Relaxed structures: GaS

One point defect at a time was put into GaS: S vacancy; S interstitial; Cu interstitial. The perfect cell has 28 atoms. Its lattice was held, and the atoms relaxed.

A neutral S vacancy in GaS (R-3m), 28-atom cell, relaxed in PBE+D3(BJ) (GPAW):
{"group": "R3", "cell": {"a": 9.572, "c": 23.113}, "sites": [["Ga", "3a", 0, 0, 0.0505], ["Ga", "3a", 0, 0, 0.9447], ["Ga", "9b", 0.0483, 0.8103, 0.7194], ["Ga", "9b", 0.0535, 0.8117, 0.6132], ["Ga", "9b", 0.148, 0.4344, 0.0537], ["Ga", "9b", 0.1684, 0.4618, 0.9466], ["S", "3a", 0, 0, 0.7671], ["S", "9b", 0.0487, 0.8077, 0.4355], ["S", "9b", 0.0573, 0.8089, 0.9003], ["S", "9b", 0.1415, 0.4185, 0.2345], ["S", "9b", 0.1417, 0.4308, 0.7651]]}

A neutral S interstitial in GaS (R-3m), 28-atom cell, relaxed in PBE+D3(BJ) (GPAW):
29
Lattice="5.4266 -1.0444 -7.7043 -3.6178 -4.1774 -7.7043 -1.8089 5.2218 -7.7043" pbc="T T T"
Ga 0.022 0.019 -21.895
S -0.513 0.335 -18.426
Ga -2.063 1.255 -16.991
S 0.377 -0.137 -16.594
Ga 0.136 -2.458 -16.454
Ga 2.242 1.259 -16.456
Ga -1.782 1.097 -14.528
Ga 0.056 -2.163 -14.058
Ga 1.998 1.165 -14.041
S -1.771 -0.935 -13.278
S -3.542 2.145 -13.255
S -0.021 2.092 -13.267
S 1.85 -0.992 -13.071
S -0.026 -4.258 -13.033
S 3.796 2.185 -12.958
S -0.113 -1.804 -10.181
S -1.752 1.16 -10.167
S -0.218 4.178 -10.173
S -3.571 -2.135 -10.109
S 3.518 -2.093 -10.062
S 1.906 1.147 -10.057
Ga 1.742 -0.98 -9.008
Ga -1.891 -0.876 -9.005
Ga 0.053 2.155 -9.015
Ga -1.819 -0.962 -6.558
Ga 1.79 -1.007 -6.557
Ga 0.014 2.15 -6.558
S 0.003 0.062 -5.465
Ga -0.09 -0.013 -1.252

A neutral Cu interstitial in GaS (R-3m), 28-atom cell, relaxed in PBE+D3(BJ) (GPAW):
{"group": "R3", "cell": {"a": 9.572, "c": 23.113}, "sites": [["Cu", "3a", 0, 0, 0.5656], ["Ga", "3a", 0, 0, 0.6773], ["Ga", "3a", 0, 0, 0.7825], ["Ga", "9b", 0.05, 0.8115, 0.329], ["Ga", "9b", 0.0507, 0.7979, 0.4343], ["Ga", "9b", 0.1392, 0.4305, 0.666], ["Ga", "9b", 0.1396, 0.4284, 0.7725], ["S", "3a", 0, 0, 0.472], ["S", "3a", 0, 0, 0.9519], ["S", "9b", 0.0446, 0.8065, 0.1528], ["S", "9b", 0.0506, 0.8187, 0.6196], ["S", "9b", 0.139, 0.4213, 0.4892], ["S", "9b", 0.144, 0.4276, 0.9488]]}
